NiCu4Al5 (P3m1)

This crystal was modelled from NiAg4Al5 (P3m1; itself made from Ag by substitution) by replacing Ag by Cu.

How was it computed?
r2SCAN: meta-GGA DFT (VASP), gave the structure
PET-OMat-S: machine-learned potential, relaxed for itself

Computing times, on virtual CPUs of a shared Intel Xeon server
Method | k-points | One run
r2SCAN (VASP) | 14×14×2 | not given
r2SCAN (GPAW) | 14×14×2 | 1.7 min on 8 CPUs
mBEEF (VASP) | 14×14×2 | not given
PET-OMat-S | n/a | under 1 s on 1 CPU
One run is the wall time to compute the 10-atom cell from scratch, at fixed geometry with those k-points, plus any analysis of its bands, orbitals and charges, which differs between methods.

The properties listed below are for a state with no moment on Ni. The density of states is a broadened average over interpolated bands, and can be 20% or more from the value at the Fermi level itself.

Where are the atoms?
data_NiCu4Al5
_symmetry_space_group_name_H-M 'P3m1'
_symmetry_Int_Tables_number 156
_cell_length_a 2.727
_cell_length_b 2.727
_cell_length_c 20.507
_cell_angle_alpha 90
_cell_angle_beta 90
_cell_angle_gamma 120
loop_
_atom_site_label
_atom_site_fract_x
_atom_site_fract_y
_atom_site_fract_z
Al1 0 0 0.2384
Al2 0.3333 0.6667 0.3539
Al3 0 0 0.4691
Al4 0 0 0.6523
Al5 0.3333 0.6667 0.9452
Ni1 0.3333 0.6667 0.5603
Cu1 0 0 0.0428
Cu2 0.3333 0.6667 0.14
Cu3 0.3333 0.6667 0.7503
Cu4 0 0 0.8477

What is known of its stability?
At 0 K, PET-OMat-S finds no imaginary vibration in a supercell of 40 atoms.

What does the calculation predict?
Property | Method and value
Formation energy (eV/atom) | r2SCAN gives −0.125, PET-OMat-S gives −0.128
Volume per atom (Å³) | r2SCAN gives 13.21, PET-OMat-S gives 13.55
Bulk modulus (GPa) | PET-OMat-S gives 111
Density of states at E_F (states/eV per atom) | r2SCAN gives 0.35

It has no band gap in r2SCAN.